Orthorhombic MnRu2NiAl4 from first principles

This crystal was derived from MnCo2NiAl4 (Pmmm; itself made from CoNiAl2 by substitution) by rearranging the Co and Ni atoms into a pattern of space group Cmmm, then replacing Co by Ru.

How was it computed?
PBEsol: plane-wave DFT (GPAW), gave the structure
SevenNet-l3i5: machine-learned potential, relaxed for itself

Computing times, on virtual CPUs of a shared server
Method | k-points | One run
PBEsol (GPAW) | 6×5×6 | 18 min on 8 CPUs
SevenNet-l3i5 | n/a | 1.2 s on 1 CPU
One run is the wall time to compute the 16-atom cell from scratch, at fixed geometry with those k-points, plus any analysis of its bands, orbitals and charges, which differs between methods.

The formation energy's elemental references include antiferromagnetic fcc Mn. The spins were started parallel, and another order may lie lower.

Where are the atoms?
The crystal is orthorhombic (Cmmm). Its primitive cell in extended XYZ format, in Å:
16
Lattice="5.8515 0 0 0 -5.9551 0 -2.9257 0 -5.8626" pbc="T T T"
Al 2.922 -1.457 -1.475
Al 0.004 -1.457 -1.475
Al 2.922 -4.46 -1.475
Al 0.004 -4.46 -1.475
Al 2.93 -1.457 -4.425
Al -0.004 -1.457 -4.425
Al 2.93 -4.46 -4.425
Al -0.004 -4.46 -4.425
Mn 4.389 -2.959 -2.921
Mn 1.463 -2.959 -2.978
Ru 1.463 -5.936 -0.019
Ru 4.389 -5.936 -2.89
Ru 1.463 -5.936 -3.009
Ru 1.463 -2.959 -0.019
Ni 4.389 -5.936 -0.019
Ni 4.389 -2.959 -0.019

What does the calculation predict?
Property | Method and value
Formation energy (eV/atom) | PBEsol gives −0.551, SevenNet-l3i5 gives −0.598
Spin moment per atom (μB) | PBEsol gives 0.26
Volume per atom (Å³) | PBEsol gives 12.77, SevenNet-l3i5 gives 13.40
Bulk modulus (GPa) | SevenNet-l3i5 gives 165

It has no band gap in PBEsol, and the states at the Fermi level are mainly Mn d and Ru d.

What is known of its stability?
At 0 K, SevenNet-l3i5 finds no imaginary vibration at the zone centre.